Relaxed structures: YNi2Zn3

In YNi2Zn3, one Y atom in 6 was replaced by Sr, Lu or Hf. All runs used one cell of 36 atoms, in which the atoms and the lattice relaxed.

YNi2Zn3 (P6/mmm), relaxed in r2SCAN+SOC:
{"group": "P6/mmm", "cell": {"a": 5.093, "c": 4.017}, "sites": [["Ni", "2c", "1/3", "2/3", 0], ["Y", "1a", 0, 0, 0], ["Zn", "3g", 0, 0.5, 0.5]]}

YNi2Zn3 (P6/mmm), relaxed in HISS:
{"group": "P6/mmm", "cell": {"a": 5.138, "c": 4.012}, "sites": [["Ni", "2c", "1/3", "2/3", 0], ["Y", "1a", 0, 0, 0], ["Zn", "3g", 0, 0.5, 0.5]]}

YNi2Zn3 (P6/mmm), relaxed in HSE06:
{"group": "P6/mmm", "cell": {"a": 5.155, "c": 4.022}, "sites": [["Ni", "2c", "1/3", "2/3", 0], ["Y", "1a", 0, 0, 0], ["Zn", "3g", 0, 0.5, 0.5]]}

Sr substituting for Y in YNi2Zn3 (P6/mmm), 1 in 6, relaxed in r2SCAN:
{"group": "P6/mmm", "cell": {"a": 8.914, "c": 7.977}, "sites": [["Ni", "6j", 0, 0.344, 0], ["Ni", "6k", 0, 0.3282, 0.5], ["Sr", "1a", 0, 0, 0], ["Y", "1b", 0, 0, 0.5], ["Y", "2c", "1/3", "2/3", 0], ["Y", "2d", "1/3", "2/3", 0.5], ["Zn", "6i", 0, 0.5, 0.2559], ["Zn", "12o", 0.169, 0.3379, 0.2479]]}

Sr substituting for Y in YNi2Zn3 (P6/mmm), 1 in 6, relaxed in PBEsol:
{"group": "P6/mmm", "cell": {"a": 8.846, "c": 7.953}, "sites": [["Ni", "6j", 0, 0.3441, 0], ["Ni", "6k", 0, 0.3282, 0.5], ["Sr", "1a", 0, 0, 0], ["Y", "1b", 0, 0, 0.5], ["Y", "2c", "1/3", "2/3", 0], ["Y", "2d", "1/3", "2/3", 0.5], ["Zn", "6i", 0, 0.5, 0.2561], ["Zn", "12o", 0.1688, 0.3376, 0.2478]]}

Sr substituting for Y in YNi2Zn3 (P6/mmm), 1 in 6, relaxed in r2SCAN+SOC:
{"group": "P6/mmm", "cell": {"a": 8.912, "c": 7.98}, "sites": [["Ni", "6j", 0, 0.3439, 0], ["Ni", "6k", 0, 0.3282, 0.5], ["Sr", "1a", 0, 0, 0], ["Y", "1b", 0, 0, 0.5], ["Y", "2c", "1/3", "2/3", 0], ["Y", "2d", "1/3", "2/3", 0.5], ["Zn", "6i", 0, 0.5, 0.2559], ["Zn", "12o", 0.169, 0.3379, 0.248]]}

Sr substituting for Y in YNi2Zn3 (P6/mmm), 1 in 6, relaxed in HSE06:
{"group": "P6/mmm", "cell": {"a": 9.008, "c": 8.016}, "sites": [["Ni", "6j", 0, 0.3444, 0], ["Ni", "6k", 0, 0.3278, 0.5], ["Sr", "1a", 0, 0, 0], ["Y", "1b", 0, 0, 0.5], ["Y", "2c", "1/3", "2/3", 0], ["Y", "2d", "1/3", "2/3", 0.5], ["Zn", "6i", 0, 0.5, 0.2566], ["Zn", "12o", 0.169, 0.338, 0.2476]]}

Lu substituting for Y in YNi2Zn3 (P6/mmm), 1 in 6, relaxed in r2SCAN:
{"group": "P6/mmm", "cell": {"a": 8.801, "c": 8.032}, "sites": [["Lu", "1a", 0, 0, 0], ["Ni", "6j", 0, 0.3296, 0], ["Ni", "6k", 0, 0.3341, 0.5], ["Y", "1b", 0, 0, 0.5], ["Y", "2c", "1/3", "2/3", 0], ["Y", "2d", "1/3", "2/3", 0.5], ["Zn", "6i", 0, 0.5, 0.2484], ["Zn", "12o", 0.1662, 0.3325, 0.2503]]}

Lu substituting for Y in YNi2Zn3 (P6/mmm), 1 in 6, relaxed in PBEsol:
{"group": "P6/mmm", "cell": {"a": 8.739, "c": 8.011}, "sites": [["Lu", "1a", 0, 0, 0], ["Ni", "6j", 0, 0.3298, 0], ["Ni", "6k", 0, 0.3341, 0.5], ["Y", "1b", 0, 0, 0.5], ["Y", "2c", "1/3", "2/3", 0], ["Y", "2d", "1/3", "2/3", 0.5], ["Zn", "6i", 0, 0.5, 0.2484], ["Zn", "12o", 0.1663, 0.3327, 0.2504]]}

Lu substituting for Y in YNi2Zn3 (P6/mmm), 1 in 6, relaxed in r2SCAN+SOC:
{"group": "P6/mmm", "cell": {"a": 8.799, "c": 8.034}, "sites": [["Lu", "1a", 0, 0, 0], ["Ni", "6j", 0, 0.3294, 0], ["Ni", "6k", 0, 0.3341, 0.5], ["Y", "1b", 0, 0, 0.5], ["Y", "2c", "1/3", "2/3", 0], ["Y", "2d", "1/3", "2/3", 0.5], ["Zn", "6i", 0, 0.5, 0.2484], ["Zn", "12o", 0.1662, 0.3324, 0.2504]]}

Lu substituting for Y in YNi2Zn3 (P6/mmm), 1 in 6, relaxed in HSE06:
{"group": "P6/mmm", "cell": {"a": 8.916, "c": 8.04}, "sites": [["Lu", "1a", 0, 0, 0], ["Ni", "6j", 0, 0.3305, 0], ["Ni", "6k", 0, 0.334, 0.5], ["Y", "1b", 0, 0, 0.5], ["Y", "2c", "1/3", "2/3", 0], ["Y", "2d", "1/3", "2/3", 0.5], ["Zn", "6i", 0, 0.5, 0.2486], ["Zn", "12o", 0.1664, 0.3328, 0.2504]]}

Hf substituting for Y in YNi2Zn3 (P6/mmm), 1 in 6, relaxed in r2SCAN:
{"group": "P6/mmm", "cell": {"a": 8.742, "c": 8.066}, "sites": [["Hf", "1a", 0, 0, 0], ["Ni", "6j", 0, 0.3198, 0], ["Ni", "6k", 0, 0.337, 0.5], ["Y", "1b", 0, 0, 0.5], ["Y", "2c", "1/3", "2/3", 0], ["Y", "2d", "1/3", "2/3", 0.5], ["Zn", "6i", 0, 0.5, 0.244], ["Zn", "12o", 0.1652, 0.3305, 0.2523]]}

Hf substituting for Y in YNi2Zn3 (P6/mmm), 1 in 6, relaxed in PBEsol:
{"group": "P6/mmm", "cell": {"a": 8.684, "c": 8.041}, "sites": [["Hf", "1a", 0, 0, 0], ["Ni", "6j", 0, 0.3199, 0], ["Ni", "6k", 0, 0.3371, 0.5], ["Y", "1b", 0, 0, 0.5], ["Y", "2c", "1/3", "2/3", 0], ["Y", "2d", "1/3", "2/3", 0.5], ["Zn", "6i", 0, 0.5, 0.2438], ["Zn", "12o", 0.1654, 0.3309, 0.2524]]}

Hf substituting for Y in YNi2Zn3 (P6/mmm), 1 in 6, relaxed in r2SCAN+SOC:
{"group": "P6/mmm", "cell": {"a": 8.742, "c": 8.065}, "sites": [["Hf", "1a", 0, 0, 0], ["Ni", "6j", 0, 0.3197, 0], ["Ni", "6k", 0, 0.337, 0.5], ["Y", "1b", 0, 0, 0.5], ["Y", "2c", "1/3", "2/3", 0], ["Y", "2d", "1/3", "2/3", 0.5], ["Zn", "6i", 0, 0.5, 0.244], ["Zn", "12o", 0.1653, 0.3305, 0.2523]]}

Hf substituting for Y in YNi2Zn3 (P6/mmm), 1 in 6, relaxed in HISS:
{"group": "P6/mmm", "cell": {"a": 8.812, "c": 8.057}, "sites": [["Hf", "1a", 0, 0, 0], ["Ni", "6j", 0, 0.3206, 0], ["Ni", "6k", 0, 0.3374, 0.5], ["Y", "1b", 0, 0, 0.5], ["Y", "2c", "1/3", "2/3", 0], ["Y", "2d", "1/3", "2/3", 0.5], ["Zn", "6i", 0, 0.5, 0.2434], ["Zn", "12o", 0.1649, 0.3298, 0.2523]]}

Hf substituting for Y in YNi2Zn3 (P6/mmm), 1 in 6, relaxed in HSE06:
{"group": "P6/mmm", "cell": {"a": 8.84, "c": 8.085}, "sites": [["Hf", "1a", 0, 0, 0], ["Ni", "6j", 0, 0.3196, 0], ["Ni", "6k", 0, 0.3378, 0.5], ["Y", "1b", 0, 0, 0.5], ["Y", "2c", "1/3", "2/3", 0], ["Y", "2d", "1/3", "2/3", 0.5], ["Zn", "6i", 0, 0.5, 0.2429], ["Zn", "12o", 0.1651, 0.3302, 0.2528]]}
